Tetragonal Fe4Ga3Ge from first principles

Fe4Ga3Ge was built from Fe4Al3Ge (P4/mmm) by replacing Al by Ga.

How was it computed?
Our DFT code relaxed the cell in PBEsol, with our DFT code's soft PAW datasets, plane waves to 420 eV, Gaussian smearing of 0.1 eV. That geometry also served for TM (VASP). A copy was also relaxed with the hybrid HSE06 (our DFT code) and the machine-learned potential PET-OMat-S.

Computing times, on virtual CPUs of a shared AMD EPYC server
Method | k-points | One run
PBEsol (our DFT code) | 13×13×4 | 80 s on 1 CPU
TM (VASP) | 13×13×4 | not given
HSE06 (our DFT code) | 11×11×3 | 57 s on 12 CPUs
PET-OMat-S | n/a | under 1 s on 1 CPU
PBEsol+DMFT (w2dynamics) | 14×14×4 | not given
One run is the wall time to compute the 8-atom cell from scratch, at fixed geometry with those k-points, plus any analysis of its bands, orbitals and charges, which differs between methods. DMFT's k-points and times are for primitive cells, which can have fewer atoms, and one run covers its bands and all the iterations of its loop.

HSE06 tends to make a metal's bands too wide and its moments too large, so a GGA is often nearer to measurement. TM is Tao and Mo's meta-GGA, which comes from an expansion of the density matrix. The density of states is a broadened average over interpolated bands, and can be 20% or more from the value at the Fermi level itself. Bulk Fe4Ga3Ge was computed with parallel spins. At its relaxed geometry under PBEsol, one antiparallel start ends within 15 meV per magnetic atom, so the true order is left open.

Where are the atoms?
Tetragonal, P4/mmm (No. 123), with a = 2.848 Å, c = 11.413 Å
Ga 1c (1/2, 1/2, 0), 2h (1/2, 1/2, 0.2506)
Fe 2g (0, 0, 0.1252), 2g (0, 0, 0.3801)
Ge 1d (1/2, 1/2, 1/2)

What is known of its stability?
At 0 K, PBEsol finds no imaginary vibration at the zone centre.

What does the calculation predict?
Property | Method and value
Formation energy (eV/atom) | PBEsol gives −0.135, PET-OMat-S gives −0.035
Spin moment per atom (μB) | PBEsol gives 0.20, HSE06 gives 0.77, TM gives 0.19
Volume per atom (Å³) | PBEsol gives 11.57, PET-OMat-S gives 12.09
Bulk modulus (GPa) | PBEsol gives 200, PET-OMat-S gives 170
Density of states at E_F (states/eV per atom) | PBEsol gives 1.00, HSE06 gives 0.23, TM gives 0.91
Shear modulus (GPa) | PBEsol gives 94, PET-OMat-S gives 67
Debye temperature from elasticity (K) | PBEsol gives 473, PET-OMat-S gives 403

It has no band gap in PBEsol, and the states at the Fermi level are mainly Fe d. It has none in HSE06 either. r2SCAN in our DFT code has no result, as it relaxes the crystal to another structure. Dynamical mean-field theory (PBEsol+DMFT in w2dynamics; U = 6.6 eV and J = 0.82 eV on Fe d) describes the paramagnet at 600 K. Such results depend on U and J. The paramagnet is a Fermi liquid. It has a mass enhancement of 1.7 and no large unscreened d moment.